Sb3AlN3As (Pm)

This crystal was derived from In3AlN3As (Pm; itself made from InN by substitution) by replacing In by Sb.

How was it computed?
Structure relaxed by PBEsol in our DFT code. Relaxed separately: the hybrid HSE06 (our DFT code) and the hybrid HISS+SOC (our DFT code).

Computing times, on virtual CPUs of a shared AMD EPYC server
Method | k-points | One run
PBEsol (our DFT code) | 7×12×6 | 1.8 min on 1 CPU
r2SCAN (our DFT code) | 7×12×6 | 1.9 min on 1 CPU
HSE06 (our DFT code) | 6×10×5 | 93 s on 6 CPUs
HISS+SOC (our DFT code) | 6×10×5 | 5.1 min on 16 CPUs
One run is the wall time to compute the 8-atom cell from scratch, at fixed geometry with those k-points, plus any analysis of its bands, orbitals and charges, which differs between methods.

The cell's proportions changed by 59% as it relaxed. A machine-learned potential finds that this structure, once disturbed, distorts and gains at least 39 meV per atom. HSE06 tends to make a metal's bands too wide and its moments too large, so a GGA is often nearer to measurement. HISS+SOC tends to make a metal's bands too wide and its moments too large, so a GGA is often nearer to measurement. HISS is a doubly range-separated hybrid on PBE, with exact exchange only at middle range. The density of states is a broadened average over interpolated bands, and can be 20% or more from the value at the Fermi level itself.

Where are the atoms?
The crystal is monoclinic (Pm). Its primitive cell in POSCAR format:
Sb3AlN3As
1.0
5.3428 0 -1.2334
0 3.1714 0
-1.5139 0 8.9297
N Al As Sb
3 1 1 3
Direct
0.904 0.5 0.1975
0.4011 0 0.1868
0.8508 0 0.9158
0.0343 0 0.1488
0.3663 0.5 0.5993
0.6408 0.5 0.3086
0.4397 0 0.8821
0.8829 0.5 0.7611

What is known of its stability?
At 0 K, PBEsol finds almost no stiffness against one strain, though PBEsol in the program VASP finds no imaginary vibration at the zone centre. In PBEsol it is unstable against its elements.

What does the calculation predict?
Formation energy (eV/atom): PBEsol gives 0.024, HSE06 gives 0.119
Volume per atom (Å³): PBEsol gives 18.17, HSE06 gives 19.00, HISS+SOC gives 18.65
Density of states at E_F (states/eV per atom): PBEsol gives 0.25, HSE06 gives 0.17, HISS+SOC gives 0.16
Highest phonon at Γ (cm⁻¹): PBEsol gives 727, HSE06 gives 751

It has no band gap in PBEsol, and the states at the Fermi level are mainly Sb p, As p and N p. It has none in HSE06 or HISS+SOC either. SOGGA11 in the program VASP has no result, as its relaxation didn't settle in 14 steps.